Crystal record: RbLi5Bi2 (P3m1)

RbLi5Bi2 was modelled from CsNa5Bi2 (P3m1) by replacing Na by Li, then replacing Cs by Rb.

Structure relaxed by HSE06 in our DFT code. Relaxed separately: r2SCAN (our DFT code) and the machine-learned potential PET-OMat-S+D3(BJ).

Computing times, on virtual CPUs of a shared AMD EPYC server
Method | k-points | One run
HSE06 (our DFT code) | 6×6×3 | 73 s on 2 CPUs
r2SCAN (our DFT code) | 6×6×3 | 28 s on 1 CPU
r2SCAN+D3(BJ) (GPAW) | 6×6×3 | not given
B1WC (VASP) | 3×3×2 | not given
PET-OMat-S+D3(BJ) | n/a | under 1 s on 1 CPU
One run is the wall time to compute the 8-atom cell from scratch, at fixed geometry with those k-points, plus any analysis of its bands, orbitals and charges, which differs between methods. Semilocal runs correct the energies, forces and stresses of B1WC (VASP) for a coarse k-mesh, and a single run's time leaves them out.

Spin-orbit coupling is left out of the properties listed below, though the crystal holds Bi.

data_RbLi5Bi2
_symmetry_space_group_name_H-M 'P3m1'
_symmetry_Int_Tables_number 156
_cell_length_a 4.834
_cell_length_b 4.834
_cell_length_c 10.792
_cell_angle_alpha 90
_cell_angle_beta 90
_cell_angle_gamma 120
loop_
_atom_site_label
_atom_site_fract_x
_atom_site_fract_y
_atom_site_fract_z
Li1 0 0 0.3358
Li2 0.3333 0.6667 0.4773
Li3 0.3333 0.6667 0.7175
Li4 0.6667 0.3333 0.254
Li5 0.6667 0.3333 0.6066
Rb1 0 0 0.0013
Bi1 0 0 0.6333
Bi2 0.3333 0.6667 0.2269

Band gap (eV): HSE06 gives 0.26, r2SCAN gives 0.17
Formation energy (eV/atom): HSE06 gives −0.556, r2SCAN gives −0.575, PET-OMat-S+D3(BJ) gives −0.462
Volume per atom (Å³): HSE06 gives 27.30, r2SCAN gives 27.59, PET-OMat-S+D3(BJ) gives 25.50
Bulk modulus (GPa): PET-OMat-S+D3(BJ) gives 18
Shear modulus (GPa): PET-OMat-S+D3(BJ) gives 9
Highest TO phonon at Γ (cm⁻¹): HSE06 gives 433, r2SCAN gives 428, PET-OMat-S+D3(BJ) gives 440

The HSE06 gap is so narrow that the bands may be crossed or inverted. The hybrid B1WC in the program VASP disagrees on the band gap, giving 0.51 eV.

At 0 K, HSE06 finds no imaginary vibration at the zone centre.